Relaxed structures: Zr2Ir

Films of Zr2Ir with (101) faces were cut to different thicknesses. Each has the bulk's composition, and bare surfaces. The in-plane lattice was held at the bulk's, and all atoms relaxed.

The (101) surface of Zr2Ir (I4/mcm), 4.3 Å film, relaxed in r2SCAN (VASP):
6
Lattice="5.4329 -0.0185 0 -1.5226 5.2152 0 0 0 15.8139" pbc="T T F"
Zr 0.433 2.281 6.572
Ir -0.911 4.855 6.976
Zr 3.362 0.069 7.151
Zr 3.566 2.857 8.663
Ir 0.884 3.304 8.838
Zr 1.062 0.664 9.242

The (101) surface of Zr2Ir (I4/mcm), 4.3 Å film, relaxed in PBEsol (GPAW):
6
Lattice="5.3658 0.0023 0 -1.484 5.1565 0 0 0 15.8139" pbc="T T F"
Zr 0.527 2.268 6.591
Ir -0.867 4.776 6.963
Zr 3.351 0.123 7.198
Zr 3.502 2.8 8.616
Ir 0.871 3.301 8.851
Zr 0.961 0.652 9.223

The (101) surface of Zr2Ir (I4/mcm), 6.4 Å film, relaxed in r2SCAN (VASP):
9
Lattice="5.4329 -0.0185 0 -1.5226 5.2152 0 0 0 17.9423" pbc="T T F"
Zr 0.458 2.288 6.578
Ir -0.876 4.877 6.912
Zr 3.351 0.052 7.127
Zr 3.444 2.891 8.645
Ir 0.733 3.502 8.971
Zr 0.917 0.722 9.298
Zr 2.125 5.044 10.815
Ir 2.5 2.337 11.031
Zr -0.358 2.902 11.365

The (101) surface of Zr2Ir (I4/mcm), 8.5 Å film, relaxed in r2SCAN (VASP):
12
Lattice="5.4329 -0.0185 0 -1.5226 5.2152 0 0 0 20.0707" pbc="T T F"
Zr 0.405 2.243 6.527
Ir -0.908 4.836 6.913
Zr 3.326 0.059 7.154
Zr 3.449 2.87 8.638
Ir 0.792 3.42 8.851
Zr 0.9 0.729 9.295
Zr 2.09 5.16 10.776
Ir 2.198 2.47 11.22
Zr -0.459 3.019 11.433
Zr 1.186 0.615 12.917
Ir 3.897 1.053 13.158
Zr 2.585 3.647 13.544

The (101) surface of Zr2Ir (I4/mcm), 10.6 Å film, relaxed in r2SCAN (VASP):
15
Lattice="5.4329 -0.0185 0 -1.5226 5.2152 0 0 0 22.1992" pbc="T T F"
Zr 0.404 2.266 6.529
Ir -0.897 4.859 6.889
Zr 3.335 0.083 7.131
Zr 3.457 2.911 8.629
Ir 0.804 3.458 8.848
Zr 0.893 0.744 9.281
Zr 2.101 5.168 10.755
Ir 2.267 2.401 11.1
Zr -0.461 3.026 11.444
Zr 1.056 0.622 12.918
Ir 3.688 1.288 13.351
Zr 2.428 3.686 13.57
Zr -0.256 2.785 15.068
Ir 0.073 0.061 15.31
Zr 2.654 0.573 15.67
